Relaxed structures: AlCNi3

Superlattices of AlCNi3 and CdCNi3 were built with (001) interfaces. Each has n planes of Al and then n of Cd, and n was varied. Each stands free: its atoms and lattice relaxed, so the two kinds of layer share one in-plane lattice. The two pure crystals are given unstrained, in the same structure.

AlCdC2Ni6 (P4/mmm), 1 + 1 superlattice, unstable to distortion according to a learned potential, relaxed in PBEsol (VASP):
{"group": "P4/mmm", "cell": {"a": 3.763, "c": 7.549}, "sites": [["Al", "1b", 0, 0, 0.5], ["C", "2h", 0.5, 0.5, 0.2469], ["Cd", "1a", 0, 0, 0], ["Ni", "1c", 0.5, 0.5, 0], ["Ni", "1d", 0.5, 0.5, 0.5], ["Ni", "4i", 0, 0.5, 0.2723]]}

AlCdC2Ni6 (P4/mmm), 2 + 2 superlattice, relaxed in PBEsol (VASP):
{"group": "P4/mmm", "cell": {"a": 3.763, "c": 15.114}, "sites": [["Al", "2g", 0, 0, 0.3792], ["C", "1c", 0.5, 0.5, 0], ["C", "1d", 0.5, 0.5, 0.5], ["C", "2h", 0.5, 0.5, 0.2499], ["Cd", "2g", 0, 0, 0.1313], ["Ni", "2e", 0, 0.5, 0.5], ["Ni", "2f", 0, 0.5, 0], ["Ni", "2h", 0.5, 0.5, 0.1264], ["Ni", "2h", 0.5, 0.5, 0.3774], ["Ni", "4i", 0, 0.5, 0.2646]]}
